Crystal record: Ta3VO10 (Pm)

The starting structure is that of Ta2O5 (Pmm2), with 1/4 of the Ta replaced by V in one ordered arrangement.

We optimised the atoms and lattice with plane-wave PBEsol in VASP, keeping the symmetry. We then ran the hybrid HSE06 (VASP) on the result. For comparison we relaxed it with the machine-learned potential MACE-MPA-0+D3(BJ).

Computing times, on virtual CPUs of a shared server
Method | k-points | One run
PBEsol (VASP) | 5×7×4 | 4.1 min on 2 CPUs
mBJ (VASP) | 5×7×4 | 19 min on 4 CPUs
HSE06 (VASP) | 3×4×2 | 10 min on 12 CPUs
MACE-MPA-0+D3(BJ) | n/a | under 1 s on 1 CPU
One run is the wall time to compute the 14-atom cell from scratch, at fixed geometry with those k-points, plus any analysis of its bands, orbitals and charges, which differs between methods.

A machine-learned potential finds that this structure, once disturbed, distorts and gains at least 31 meV per atom.

Band gap (eV): PBEsol gives 0.78, HSE06 gives 1.90
Formation energy (eV/atom): PBEsol gives −2.705
Volume per atom (Å³): PBEsol gives 11.74, MACE-MPA-0+D3(BJ) gives 12.00
Harmonic-mean electron mass (m_e): PBEsol gives 0.760
Harmonic-mean hole mass (m_e): PBEsol gives 1.83

In PBEsol the gap is indirect; the valence edge is mainly O p; the conduction edge is mainly V d.

At 0 K, MACE-MPA-0+D3(BJ) finds it unstable, with imaginary vibration at the zone centre (down to 540i cm⁻¹).

The crystal is monoclinic, Pm (No. 6), with a = 6.146 Å, b = 3.724 Å, c = 7.187 Å, β = 92.5°. Its sites are O 1b (0.013, 1/2, 0.239), 1b (0.949, 1/2, 0.683), 1b (0.439, 1/2, 0.521), 1b (0.579, 1/2, 0.033), 1a (0.729, 0, 0.332), 1a (0.129, 0, 0.489), 1a (0.268, 0, 0.843), 1a (0.643, 0, 0.719), 1a (0.891, 0, 0.000), 1a (0.333, 0, 0.205); V 1a (0.994, 0, 0.247); Ta 1a (0.975, 0, 0.737), 1a (0.450, 0, 0.469), 1a (0.535, 0, 0.986).